Relaxed structures: Ba2CuSi3

In Ba2CuSi3, a fraction x of the Cu atoms was replaced by Mn. Every composition used one cell of 12 atoms with 2 of these sites, and the atoms and the lattice relaxed.

Ba2CuSi3 (Fmmm), relaxed in PBEsol:
{"group": "Fmmm", "cell": {"a": 8.275, "b": 9.858, "c": 14.304}, "sites": [["Ba", "8f", 0.25, 0.25, 0.25], ["Ba", "8h", 0, 0.245, 0], ["Cu", "8i", 0, 0, 0.3331], ["Si", "8i", 0, 0, 0.1664], ["Si", "16n", 0.2477, 0, 0.4166]]}

Ba2CuSi3 (Fmmm), relaxed in r2SCAN+rVV10:
{"group": "Fmmm", "cell": {"a": 8.316, "b": 10.007, "c": 14.39}, "sites": [["Ba", "8f", 0.25, 0.25, 0.25], ["Ba", "8h", 0, 0.2451, 0], ["Cu", "8i", 0, 0, 0.3332], ["Si", "8i", 0, 0, 0.1661], ["Si", "16n", 0.2481, 0, 0.4167]]}

Ba2CuSi3 (Fmmm), relaxed in HSE06:
{"group": "Fmmm", "cell": {"a": 8.385, "b": 9.983, "c": 14.506}, "sites": [["Ba", "8f", 0.25, 0.25, 0.25], ["Ba", "8h", 0, 0.2443, 0], ["Cu", "8i", 0, 0, 0.3333], ["Si", "8i", 0, 0, 0.1642], ["Si", "16n", 0.2492, 0, 0.0825]]}

Ba4MnCuSi6 (Fmm2), spin-polarized, not the ground state, relaxed in r2SCAN+rVV10:
{"group": "Fmm2", "cell": {"a": 8.396, "b": 10.068, "c": 14.56}, "sites": [["Ba", "8b", 0.25, 0.25, 0.2515], ["Ba", "8c", 0, 0.2445, 0.9981], ["Cu", "4a", 0, 0, 0.3333], ["Mn", "4a", 0, 0, 0.6667], ["Si", "4a", 0, 0, 0.1676], ["Si", "4a", 0, 0, 0.8383], ["Si", "8d", 0.2447, 0, 0.0813], ["Si", "8d", 0.2464, 0, 0.4161]]}

Ba4MnCuSi6 (Fmm2), spin-polarized, not the ground state, relaxed in HSE06:
{"group": "Fmm2", "cell": {"a": 8.47, "b": 10.104, "c": 14.65}, "sites": [["Ba", "8b", 0.25, 0.25, 0.2524], ["Ba", "8c", 0, 0.2425, 0.9977], ["Cu", "4a", 0, 0, 0.3334], ["Mn", "4a", 0, 0, 0.666], ["Si", "4a", 0, 0, 0.1665], ["Si", "4a", 0, 0, 0.8397], ["Si", "8d", 0.2416, 0, 0.0805], ["Si", "8d", 0.2485, 0, 0.4167]]}

Ba2MnSi3 (Fmmm), spin-polarized, relaxed in PBEsol:
{"group": "Fmmm", "cell": {"a": 8.395, "b": 9.839, "c": 14.553}, "sites": [["Ba", "8f", 0.25, 0.25, 0.25], ["Ba", "8h", 0, 0.2466, 0], ["Mn", "8i", 0, 0, 0.3333], ["Si", "8i", 0, 0, 0.1644], ["Si", "16n", 0.2494, 0, 0.0822]]}

Ba2MnSi3 (Fmmm), spin-polarized, relaxed in r2SCAN+rVV10:
{"group": "Fmmm", "cell": {"a": 8.485, "b": 10.101, "c": 14.728}, "sites": [["Ba", "8f", 0.25, 0.25, 0.25], ["Ba", "8h", 0, 0.2442, 0], ["Mn", "8i", 0, 0, 0.3335], ["Si", "8i", 0, 0, 0.163], ["Si", "16n", 0.2467, 0, 0.0816]]}

Ba2MnSi3 (Fmmm), spin-polarized, relaxed in HSE06:
{"group": "Fmmm", "cell": {"a": 8.549, "b": 10.193, "c": 14.828}, "sites": [["Ba", "8f", 0.25, 0.25, 0.25], ["Ba", "8h", 0, 0.2408, 0], ["Mn", "8i", 0, 0, 0.334], ["Si", "8i", 0, 0, 0.162], ["Si", "16n", 0.2436, 0, 0.0811]]}
